LaY3Se8 (Cm)

This crystal was derived from LaO2 (C2/m) by replacing O by Se, then replacing 75% of the La by Y in an ordered pattern.

How was it computed?
The geometry is from PBEsol (our DFT code, 420 eV cutoff) under symmetry constraints. Values from the hybrid HSE06 (our DFT code) and the machine-learned potential PET-OMAD-S+D3(BJ) follow a separate relaxation.

Computing times, on virtual CPUs of a shared AMD EPYC server
Method | k-points | One run
PBEsol (our DFT code) | 5×3×5 | 1.7 min on 1 CPU
r2SCAN (our DFT code) | 5×3×5 | 1.7 min on 1 CPU
HSE06 (our DFT code) | 4×2×4 | 3.6 min on 2 CPUs
HSE06 (VASP) | 3×2×3 | not given
PET-OMAD-S+D3(BJ) | n/a | under 1 s on 1 CPU
One run is the wall time to compute the 12-atom cell from scratch, at fixed geometry with those k-points, plus any analysis of its bands, orbitals and charges, which differs between methods. Semilocal runs correct the energies, forces and stresses of HSE06 (our DFT code) for a coarse k-mesh, and a single run's time leaves them out.

The cell's proportions changed by 36% as it relaxed. The HSE06 k-mesh is coarse, which can put its gap about 0.05 eV off.

What does the calculation predict?
Property | PBEsol | HSE06 | PET-OMAD-S+D3(BJ)
Band gap (eV) | 1.38 | 2.36 | n/a
Formation energy (eV/atom) | −1.595 | −1.812 | −1.564
Volume per atom (Å³) | 26.53 | 27.44 | 25.41
Mean static permittivity | 13.9 | n/a | n/a
Bulk modulus (GPa) | 62 | 60 | 59

In PBEsol the gap is indirect; the valence edge is mainly Se p; the conduction edge is mainly Y d and Se p.

What is known of its stability?
At 0 K, PBEsol finds no imaginary vibration at the zone centre.

Where are the atoms?
The crystal is monoclinic (Cm). Its primitive cell in extended XYZ format, in Å:
12
Lattice="0 4.5299 0 -9.3216 0 -0.3002 3.66 2.2649 7.6575" pbc="T T T"
Se 0.486 4.53 6.353
Se -4.322 2.265 6.26
Se -1.427 4.53 1.156
Se -6.081 2.265 1.108
Se -6.296 4.53 3.96
Se -1.616 2.265 4.005
Se -4.05 4.53 3.175
Se 0.666 2.265 3.386
Y -7.894 4.53 1.424
Y -3.213 2.265 1.526
Y 2.229 2.265 5.97
La -2.451 4.53 5.822